Relaxed structures: CdZnSnO4

In CdZnSnO4, every Sn atom was replaced by Si or Ge. Each began in the structure of CdZnSnO4, and the atoms and the lattice relaxed within its symmetry.

CdZnSiO4 (Imma), relaxed in PBEsol (Quantum ESPRESSO):
{"group": "Imma", "cell": {"a": 5.897, "b": 6.091, "c": 8.366}, "sites": [["Cd", "4c", 0.25, 0.25, 0.25], ["O", "8h", 0, 0.0307, 0.7501], ["O", "8i", 0.2345, 0.25, 0.9813], ["Si", "4e", 0, 0.25, 0.8679], ["Zn", "4b", 0, 0, 0.5]]}

CdZnGeO4 (Imma), relaxed in PBEsol (Quantum ESPRESSO):
{"group": "Imma", "cell": {"a": 6.025, "b": 6.218, "c": 8.563}, "sites": [["Cd", "4c", 0.25, 0.25, 0.25], ["Ge", "4e", 0, 0.25, 0.8677], ["O", "8h", 0, 0.0195, 0.7436], ["O", "8i", 0.2472, 0.25, 0.9864], ["Zn", "4b", 0, 0, 0.5]]}

CdZnGeO4 (Imma), held on the lattice of CdZnSnO4, relaxed in PBEsol (Quantum ESPRESSO):
{"group": "Imma", "cell": {"a": 6.259, "b": 6.4, "c": 8.862}, "sites": [["Cd", "4c", 0.25, 0.25, 0.25], ["Ge", "4e", 0, 0.25, 0.8666], ["O", "8h", 0, 0.0201, 0.7436], ["O", "8i", 0.2413, 0.25, 0.9856], ["Zn", "4b", 0, 0, 0.5]]}
